Computed properties of Ca3Sn2GeTe6 (P1)

Ca3Sn2GeTe6 was built from CaGeTe2 (Pm) by replacing 66.7% of the Ge by Sn in an ordered pattern.

Structure relaxed by PBEsol in our DFT code. Also run on that structure: the hybrid HSE06 (VASP). Relaxed separately: the machine-learned potential PET-MAD-S 1.6.

Computing times, on virtual CPUs of a shared AMD EPYC server
Method | k-points | One run
PBEsol (our DFT code) | 5×4×3 | 2.6 min on 1 CPU
OFR2 (VASP) | 5×4×3 | not given
r2SCAN (GPAW) | 5×4×3 | not given
PBE0 (VASP) | 3×2×2 | not given
HSE06 (VASP) | 3×2×2 | not given
PET-MAD-S 1.6 | n/a | under 1 s on 1 CPU
One run is the wall time to compute the 12-atom cell from scratch, at fixed geometry with those k-points, plus any analysis of its bands, orbitals and charges, which differs between methods.

Spin-orbit coupling is left out of the properties listed below, though the crystal holds Te.

The crystal is triclinic (P1). Its primitive cell in POSCAR format:
Ca3Sn2GeTe6
1.0
4.4242 0.0848 -4.4423
-4.4047 6.2506 0.0826
4.4133 6.1856 4.4956
Ca Sn Ge Te
3 2 1 6
Direct
0.9949 0.993 0.0019
0.329 0.6595 0.334
0.6615 0.3268 0.6676
0.967 0.9688 0.5034
0.3076 0.6485 0.8358
0.6077 0.3047 0.1698
0.4955 0.0031 0.4892
0.8207 0.6491 0.8449
0.1707 0.3243 0.1686
0.8232 0.6495 0.3303
0.1608 0.3263 0.6681
0.4993 0.0052 0.0071

Band gap (eV): PBEsol gives 0.53, HSE06 gives 0.75
Formation energy (eV/atom): PBEsol gives −0.926, PET-MAD-S 1.6 gives −1.055
Volume per atom (Å³): PBEsol gives 30.61, PET-MAD-S 1.6 gives 32.06
Bulk modulus (GPa): PBEsol gives 38, PET-MAD-S 1.6 gives 34
Shear modulus (GPa): PBEsol gives 21, PET-MAD-S 1.6 gives 22

In PBEsol the gap is nearly direct in this ordered cell; the valence edge is mainly Te p and Sn s; the conduction edge is mainly Sn p and Ge p.

At 0 K, PBEsol finds no imaginary vibration at the zone centre.